Relaxed structures: TiCrO3

Biaxial strain was applied to TiCrO3 in the (0001) plane. Positive strain is tensile. The atoms and the rest of the lattice relaxed, so that the only stress is the imposed one.

TiCrO3 (R32), +1% biaxial strain in the (0001) plane, spin-polarized, relaxed in PBE (Quantum ESPRESSO):
{"group": "R32", "cell": {"a": 5.041, "c": 13.972}, "sites": [["Cr", "6c", 0, 0, 0.0968], ["O", "9d", 0, 0.6961, 0], ["O", "9e", 0, 0.3136, 0.5], ["Ti", "6c", 0, 0, 0.403]]}

TiCrO3 (R32), +2% biaxial strain in the (0001) plane, spin-polarized, relaxed in PBE (Quantum ESPRESSO):
{"group": "R32", "cell": {"a": 5.091, "c": 13.835}, "sites": [["Cr", "6c", 0, 0, 0.0975], ["O", "9d", 0, 0.6974, 0], ["O", "9e", 0, 0.3127, 0.5], ["Ti", "6c", 0, 0, 0.4024]]}

TiCrO3 (R32), +3% biaxial strain in the (0001) plane, spin-polarized, relaxed in PBE (Quantum ESPRESSO):
{"group": "R32", "cell": {"a": 5.141, "c": 13.7}, "sites": [["Cr", "6c", 0, 0, 0.0982], ["O", "9d", 0, 0.6986, 0], ["O", "9e", 0, 0.3117, 0.5], ["Ti", "6c", 0, 0, 0.4017]]}

TiCrO3 (R32), +3% biaxial strain in the (0001) plane, other dimensions held, spin-polarized, relaxed in PBE (Quantum ESPRESSO):
{"group": "R32", "cell": {"a": 5.141, "c": 14.109}, "sites": [["Cr", "6c", 0, 0, 0.0969], ["O", "9d", 0, 0.6984, 0], ["O", "9e", 0, 0.311, 0.5], ["Ti", "6c", 0, 0, 0.403]]}
